Relaxed structures from a DFT study of N on O's site in Al2O3 (R-3c)

They can include metastable forms, forms that only their symmetry keeps from distorting, and reference structures, such as a clean host or a free molecule. Many lattices were held, and may come from another functional.

A supercell with the defect (32 Al, 1 N and 47 O atoms, charge -1), relaxed in r2SCAN:
80
Lattice="-4.7539 -8.2341 0 -9.5079 0 0 -4.7539 -2.7447 -8.6536" pbc="T T T"
Al -14.265 -8.238 -8.413
Al -9.507 -8.228 -8.418
Al -11.889 -4.112 -8.409
Al -7.12 -4.111 -8.408
O -13.337 -9.608 -7.575
O -8.594 -9.585 -7.611
O -15.905 -8.346 -7.565
O -11.16 -8.336 -7.581
O -13.535 -6.758 -7.575
O -8.781 -6.743 -7.573
O -10.965 -5.486 -7.568
O -6.217 -5.501 -7.581
O -13.548 -4.251 -7.603
O -8.774 -4.225 -7.573
O -11.135 -2.63 -7.603
O -6.388 -2.628 -7.569
Al -11.889 -6.864 -6.726
Al -7.13 -6.87 -6.728
Al -9.512 -2.743 -6.728
Al -4.702 -2.737 -6.697
Al -11.884 -9.612 -6.251
Al -14.264 -5.478 -6.25
Al -16.66 -9.635 -6.205
Al -9.504 -5.49 -6.246
O -14.966 -9.712 -5.411
O -10.283 -9.686 -5.4
O -12.617 -8.128 -5.412
O -7.863 -8.095 -5.409
O -15.18 -6.862 -5.408
O -10.426 -6.862 -5.409
O -12.616 -5.63 -5.408
O -7.862 -5.598 -5.405
O -10.213 -4.013 -5.405
O -5.531 -4.039 -5.417
N -12.829 -2.745 -5.408
O -8.053 -2.745 -5.408
Al -14.258 -8.234 -4.571
Al -9.51 -8.246 -4.567
Al -11.906 -4.089 -4.611
Al -7.13 -4.112 -4.566
Al -11.884 -6.853 -4.089
Al -7.136 -6.859 -4.091
Al -4.702 -2.752 -4.12
Al -9.513 -2.746 -4.089
O -11.152 -5.375 -3.252
O -10.971 -8.221 -3.237
O -6.211 -8.236 -3.249
O -13.534 -6.978 -3.244
O -8.78 -6.962 -3.241
O -6.407 -5.385 -3.236
O -8.583 -4.114 -3.243
O -3.84 -4.138 -3.206
O -11.133 -2.857 -3.213
O -6.387 -2.858 -3.247
O -8.775 -1.262 -3.243
O -4.041 -1.235 -3.214
Al -9.511 -5.485 -2.404
Al -4.753 -5.495 -2.399
Al -7.12 -1.378 -2.409
Al -2.381 -1.376 -2.408
Al -14.258 -8.238 -1.924
Al -9.507 -8.23 -1.921
Al -11.889 -4.119 -1.942
Al -7.125 -4.118 -1.929
O -12.612 -8.349 -1.084
O -7.855 -8.341 -1.074
O -5.486 -6.751 -1.092
O -10.237 -6.747 -1.082
O -12.8 -5.489 -1.081
O -8.05 -5.49 -1.081
O -10.235 -4.233 -1.082
O -5.485 -4.229 -1.071
O -7.856 -2.64 -1.089
O -3.105 -2.632 -1.08
O -10.429 -1.37 -1.082
O -5.675 -1.375 -1.08
Al -11.889 -6.86 -0.221
Al -7.125 -6.861 -0.234
Al -9.507 -2.748 -0.242
Al -4.75 -2.74 -0.239

A supercell with the defect (64 Al, 1 N and 95 O atoms, charge -1), relaxed in r2SCAN:
160
Lattice="9.5079 -5.4894 -4.3268 0 10.9788 -4.3268 9.5079 5.4894 4.3268" pbc="T T T"
O 7.87 5.606 -7.571
Al 9.559 5.5 -6.698
Al 7.13 6.859 -6.252
Al 9.506 2.759 -6.247
Al 11.864 6.832 -6.205
O 8.584 1.369 -5.41
O 11.155 2.602 -5.407
O 8.727 4.195 -5.416
O 6.197 5.489 -5.408
N 10.939 5.489 -5.408
O 4.022 6.752 -5.407
O 8.727 6.784 -5.401
O 13.562 6.758 -5.413
O 6.392 8.351 -5.415
O 11.155 8.377 -5.41
Al 9.509 0.003 -4.567
Al 7.13 4.119 -4.565
Al 11.864 4.146 -4.612
Al 4.751 8.238 -4.566
Al 9.506 8.22 -4.57
Al 14.267 8.234 -4.568
Al 9.505 -2.74 -4.093
Al 7.129 1.373 -4.087
Al 11.884 1.38 -4.086
Al 4.754 5.491 -4.088
Al 9.559 5.479 -4.119
Al 14.256 5.487 -4.088
Al 2.371 9.613 -4.077
Al 7.131 9.606 -4.088
Al 11.879 9.606 -4.091
Al 16.649 9.612 -4.078
O 10.422 -4.093 -3.288
O 7.851 -2.846 -3.258
O 17.552 8.223 -3.254
O 0.711 9.472 -3.276
O 3.128 11.094 -3.278
O 10.233 -1.257 -3.248
O 8.048 0 -3.245
O 12.806 0 -3.245
O 5.48 1.26 -3.243
O 10.233 1.257 -3.242
O 7.851 2.846 -3.232
O 3.108 2.857 -3.246
O 12.618 2.852 -3.247
O 5.672 4.118 -3.244
O 10.422 4.093 -3.202
O 15.188 4.116 -3.243
O 3.105 5.379 -3.246
O 7.87 5.373 -3.246
O 12.636 5.374 -3.212
O 5.485 6.973 -3.246
O 10.219 6.996 -3.214
O 14.992 6.972 -3.242
O 3.297 8.234 -3.244
O 8.044 8.246 -3.236
O 12.805 8.234 -3.246
O 5.484 9.496 -3.248
O 10.235 9.505 -3.243
O 14.993 9.495 -3.244
O 7.86 11.091 -3.246
O 12.613 11.089 -3.245
O 10.428 12.351 -3.241
Al 7.129 -1.373 -2.403
Al 11.884 -1.38 -2.404
Al 4.755 2.745 -2.4
Al 9.505 2.74 -2.397
Al 14.259 2.746 -2.407
Al 2.371 6.862 -2.399
Al 7.142 6.856 -2.413
Al 11.879 6.855 -2.413
Al 16.639 6.862 -2.402
Al 4.748 10.981 -2.402
Al 9.507 10.979 -2.403
Al 14.262 10.977 -2.402
Al 4.75 0.002 -1.922
Al 9.509 -0.003 -1.923
Al 14.262 0 -1.923
Al 2.379 4.116 -1.925
Al 7.137 4.118 -1.927
Al 11.88 4.112 -1.941
Al 16.638 4.115 -1.925
Al 4.759 8.234 -1.922
Al 9.51 8.234 -1.925
Al 14.259 8.23 -1.924
Al 7.131 12.352 -1.922
Al 11.884 12.351 -1.924
O 3.833 -1.375 -1.088
O 8.584 -1.369 -1.081
O 13.347 -1.368 -1.079
O 6.4 -0.107 -1.082
O 11.159 -0.1 -1.083
O 15.911 -0.109 -1.08
O 4.024 1.49 -1.086
O 8.779 1.48 -1.078
O 13.536 1.481 -1.081
O 1.458 2.749 -1.094
O 6.211 2.747 -1.08
O 10.966 2.74 -1.069
O 15.718 2.742 -1.084
O 4.028 4.008 -1.083
O 8.774 4.001 -1.068
O 13.532 4 -1.077
O 18.287 4.009 -1.085
O 1.651 5.59 -1.081
O 6.403 5.599 -1.083
O 11.157 5.6 -1.076
O 15.908 5.596 -1.081
O 3.839 6.857 -1.085
O 8.586 6.862 -1.076
O 13.341 6.864 -1.075
O 6.407 8.119 -1.081
O 11.159 8.127 -1.076
O 15.9 8.117 -1.075
O 4.054 9.711 -1.078
O 8.782 9.718 -1.079
O 13.53 9.717 -1.083
O 6.222 10.979 -1.082
O 10.966 10.979 -1.082
O 8.782 12.24 -1.084
O 6.407 13.838 -1.083
O 11.159 13.831 -1.087
Al 2.372 1.377 -0.222
Al 7.13 1.374 -0.238
Al 11.887 1.374 -0.239
Al 16.645 1.371 -0.236
Al 4.754 5.489 -0.24
Al 9.51 5.488 -0.241
Al 14.258 5.487 -0.241
Al 7.131 9.606 -0.241
Al 11.884 9.607 -0.24
Al 9.51 13.724 -0.238
Al 4.751 2.743 0.243
Al 9.511 2.745 0.242
Al 14.263 2.745 0.237
Al 7.133 6.861 0.236
Al 11.885 6.862 0.235
Al 9.507 10.979 0.24
O 5.68 1.373 1.08
O 15.18 1.371 1.081
O 3.11 2.637 1.084
O 7.861 2.633 1.084
O 12.616 2.632 1.083
O 5.485 4.229 1.082
O 10.237 4.228 1.084
O 14.988 4.229 1.08
O 8.051 5.489 1.082
O 12.804 5.489 1.082
O 5.485 6.75 1.082
O 10.237 6.751 1.08
O 7.861 8.345 1.08
O 10.428 9.607 1.078
O 7.86 10.866 1.083
O 10.235 12.452 1.08
Al 7.133 4.117 1.928
Al 11.885 4.117 1.928
Al 9.511 8.234 1.921
Al 9.51 5.491 2.405
O 8.586 4.117 3.239
O 11.157 5.379 3.24
O 8.774 6.977 3.231

A supercell with the defect (32 Al, 1 N and 47 O atoms, charge -1), relaxed in HSE06:
80
Lattice="-4.7509 -8.2288 0 -9.5018 0 0 -4.7509 -2.7429 -8.6486" pbc="T T T"
Al -14.257 -8.233 -8.407
Al -9.502 -8.223 -8.412
Al -11.882 -4.11 -8.403
Al -7.116 -4.109 -8.402
O -13.329 -9.603 -7.57
O -8.59 -9.578 -7.607
O -15.896 -8.341 -7.56
O -11.154 -8.331 -7.577
O -13.527 -6.754 -7.571
O -8.776 -6.739 -7.568
O -10.959 -5.483 -7.564
O -6.214 -5.498 -7.576
O -13.54 -4.25 -7.599
O -8.769 -4.222 -7.569
O -11.129 -2.629 -7.598
O -6.385 -2.627 -7.565
Al -11.883 -6.86 -6.723
Al -7.126 -6.866 -6.725
Al -9.507 -2.742 -6.725
Al -4.699 -2.736 -6.694
Al -16.651 -9.629 -6.2
Al -11.877 -9.606 -6.246
Al -14.256 -5.474 -6.246
Al -9.499 -5.487 -6.242
O -14.957 -9.707 -5.408
O -10.278 -9.68 -5.397
O -12.609 -8.122 -5.409
O -7.859 -8.09 -5.405
O -15.171 -6.857 -5.404
O -10.421 -6.858 -5.406
O -12.609 -5.628 -5.406
O -7.857 -5.595 -5.402
O -10.207 -4.01 -5.403
O -5.528 -4.037 -5.414
N -12.824 -2.743 -5.405
O -8.049 -2.743 -5.405
Al -14.25 -8.228 -4.569
Al -9.505 -8.241 -4.565
Al -11.9 -4.086 -4.611
Al -7.126 -4.109 -4.564
Al -7.132 -6.855 -4.087
Al -11.877 -6.849 -4.086
Al -9.507 -2.744 -4.085
Al -4.699 -2.75 -4.116
O -11.146 -5.371 -3.251
O -10.965 -8.216 -3.235
O -6.208 -8.231 -3.247
O -13.526 -6.974 -3.242
O -8.776 -6.958 -3.239
O -6.404 -5.381 -3.233
O -8.578 -4.112 -3.241
O -3.839 -4.136 -3.204
O -11.128 -2.855 -3.212
O -6.383 -2.857 -3.245
O -8.77 -1.261 -3.241
O -4.039 -1.234 -3.211
Al -9.506 -5.482 -2.403
Al -4.751 -5.492 -2.398
Al -7.116 -1.377 -2.408
Al -2.38 -1.375 -2.407
Al -14.25 -8.233 -1.922
Al -9.502 -8.225 -1.919
Al -11.883 -4.117 -1.94
Al -7.121 -4.115 -1.927
O -12.604 -8.344 -1.083
O -7.851 -8.336 -1.073
O -10.231 -6.743 -1.081
O -5.483 -6.747 -1.092
O -12.792 -5.486 -1.081
O -8.046 -5.486 -1.081
O -10.23 -4.231 -1.081
O -5.482 -4.227 -1.07
O -7.852 -2.639 -1.089
O -3.104 -2.63 -1.079
O -10.423 -1.369 -1.082
O -5.672 -1.374 -1.08
Al -11.882 -6.855 -0.221
Al -7.121 -6.857 -0.235
Al -9.502 -2.747 -0.243
Al -4.748 -2.739 -0.24

A supercell with the defect (32 Al, 1 N and 47 O atoms, charge -1), relaxed in PBEsol:
80
Lattice="-4.7727 -8.2666 0 -9.5455 0 0 -4.7727 -2.7555 -8.6721" pbc="T T T"
Al -14.322 -8.271 -8.428
Al -9.546 -8.26 -8.433
Al -11.938 -4.129 -8.423
Al -7.149 -4.127 -8.423
O -13.388 -9.647 -7.591
O -8.627 -9.622 -7.627
O -15.969 -8.381 -7.58
O -11.206 -8.371 -7.597
O -13.59 -6.783 -7.592
O -8.817 -6.768 -7.589
O -11.007 -5.508 -7.584
O -6.241 -5.523 -7.597
O -13.604 -4.27 -7.62
O -8.81 -4.243 -7.589
O -11.181 -2.639 -7.619
O -6.414 -2.637 -7.585
Al -11.937 -6.891 -6.744
Al -7.158 -6.897 -6.745
Al -9.551 -2.755 -6.745
Al -4.722 -2.748 -6.714
Al -11.933 -9.65 -6.261
Al -14.321 -5.499 -6.261
Al -9.542 -5.512 -6.256
Al -16.727 -9.674 -6.215
O -15.025 -9.753 -5.423
O -10.324 -9.727 -5.411
O -12.666 -8.158 -5.424
O -7.894 -8.126 -5.421
O -15.243 -6.888 -5.419
O -10.47 -6.89 -5.42
O -12.665 -5.655 -5.42
O -7.892 -5.622 -5.417
O -5.552 -4.053 -5.429
O -10.253 -4.028 -5.417
N -12.884 -2.756 -5.419
O -8.087 -2.756 -5.42
Al -14.315 -8.266 -4.583
Al -9.548 -8.28 -4.579
Al -11.954 -4.105 -4.624
Al -7.16 -4.128 -4.578
Al -11.931 -6.881 -4.095
Al -7.165 -6.887 -4.096
Al -9.551 -2.756 -4.095
Al -4.722 -2.763 -4.126
O -6.235 -8.269 -3.256
O -13.589 -7.007 -3.251
O -11.198 -5.394 -3.26
O -6.413 -2.871 -3.254
O -8.812 -1.265 -3.25
O -11.013 -8.254 -3.243
O -8.816 -6.992 -3.248
O -6.434 -5.404 -3.242
O -3.855 -4.155 -3.214
O -8.615 -4.13 -3.25
O -11.179 -2.87 -3.22
O -4.059 -1.239 -3.22
Al -9.549 -5.507 -2.412
Al -4.773 -5.517 -2.407
Al -7.149 -1.383 -2.417
Al -2.392 -1.382 -2.417
Al -14.315 -8.271 -1.925
Al -9.546 -8.263 -1.921
Al -11.937 -4.136 -1.943
Al -7.154 -4.134 -1.93
O -12.661 -8.384 -1.086
O -7.886 -8.376 -1.077
O -10.278 -6.772 -1.084
O -5.508 -6.777 -1.095
O -12.853 -5.511 -1.084
O -8.084 -5.511 -1.084
O -10.276 -4.253 -1.084
O -5.506 -4.248 -1.073
O -7.887 -2.649 -1.091
O -3.117 -2.641 -1.082
O -10.473 -1.376 -1.085
O -5.701 -1.38 -1.082
Al -11.937 -6.887 -0.225
Al -7.154 -6.888 -0.238
Al -9.546 -2.76 -0.246
Al -4.77 -2.751 -0.242
